Magnetic moments of Hf9Mn4B (P63/mmc)

The starting structure is that of Hf9Re4B (P63/mmc), with Re replaced by Mn.

VASP relaxed the atoms and the lattice in PBE, with PBE PAW potentials (B, Mn_pv, Hf_pv), a 520 eV cutoff, Gaussian smearing of 0.1 eV and 4×4×3 k-points along the computed cell's own vectors. The spins are collinear and spin–orbit coupling is left out, so no moment has an orbital part. An atom's moment is the part within a sphere round it, so the atoms' moments needn't add up to the cell's. In a test, such moments on V to Ni lay typically 0.2 to 0.4 μB from measured ordered moments. In a test, a search of spin orders like the one below ended with antiparallel spins for three in four known antiferromagnets, and with parallel ones for seven in eight ferromagnets.

Computing times, on virtual CPUs of a shared server
Method | k-points | Work | Runs | Total CPU time
PBE (VASP) | 4×4×3 | 1 cell of 28 atoms, relaxed | 4 | 5.5 h
A total includes any relaxation, mostly from another method's geometry, and further runs for band edges, spin states, other properties or references, whose cells and meshes can differ.

The PBE formation energy is against the pure elements, each relaxed by the same method, and has no fitted corrections. In a test on known compounds, such values lay typically 0.05 eV per atom from measured enthalpies, and over 0.18 in one case of ten. It doesn't show whether the crystal is stable against other compounds.

The crystal is hexagonal (P63/mmc). Its 28-atom cell in JSON:
{"lattice_angstrom": [[8.23, 0.0, 0.0], [-4.115, 7.1273, 0.0], [0.0, 0.0, 8.296]], "species": ["B", "B", "Mn", "Mn", "Mn", "Mn", "Mn", "Mn", "Mn", "Mn", "Hf", "Hf", "Hf", "Hf", "Hf", "Hf", "Hf", "Hf", "Hf", "Hf", "Hf", "Hf", "Hf", "Hf", "Hf", "Hf", "Hf", "Hf"], "fractional": [[0.6667, 0.3333, 0.75], [0.3333, 0.6667, 0.25], [0.1027, 0.2055, 0.75], [0.7945, 0.8973, 0.75], [0.1027, 0.8973, 0.75], [0.8973, 0.7945, 0.25], [0.2055, 0.1027, 0.25], [0.8973, 0.1027, 0.25], [0.0, 0.0, 0.0], [0.0, 0.0, 0.5], [0.8027, 0.6055, 0.944], [0.3945, 0.1973, 0.944], [0.8027, 0.1973, 0.944], [0.1973, 0.3945, 0.056], [0.6055, 0.8027, 0.056], [0.1973, 0.8027, 0.056], [0.1973, 0.3945, 0.444], [0.6055, 0.8027, 0.444], [0.1973, 0.8027, 0.444], [0.8027, 0.6055, 0.556], [0.3945, 0.1973, 0.556], [0.8027, 0.1973, 0.556], [0.4596, 0.9191, 0.75], [0.0809, 0.5404, 0.75], [0.4596, 0.5404, 0.75], [0.5404, 0.0809, 0.25], [0.9191, 0.4596, 0.25], [0.5404, 0.4596, 0.25]]}

Spin moments in μB, in the same order of atoms:
PBE: −0.01 −0.01 0.19 0.19 0.19 0.19 0.19 0.19 0.93 0.93 −0.05 −0.05 −0.05 −0.05 −0.05 −0.05 −0.05 −0.05 −0.05 −0.05 −0.05 −0.05 −0.03 −0.03 −0.03 −0.03 −0.03 −0.03

Property | Method and value
Net spin moment of the 28-atom cell | PBE gives 1.86 μB
Formation energy | PBE gives −0.169 eV/atom
Volume | PBE gives 17.38 Å³ per atom

In PBE the state given has parallel spins, and no gap or one of under 0.1 eV. Its spins started with sizes of 4 μB on Mn. The crystal was first relaxed from a start with parallel spins, and one other pattern of signs was then tried at that geometry. The first state is the one given. The other had antiparallel spins that cancel, and lay 2 meV per atom of Mn above it. So small a difference leaves the true order open. The relaxation kept the symmetry of the atoms and their starting spins. Any distortions of under 0.02 Å were then averaged out.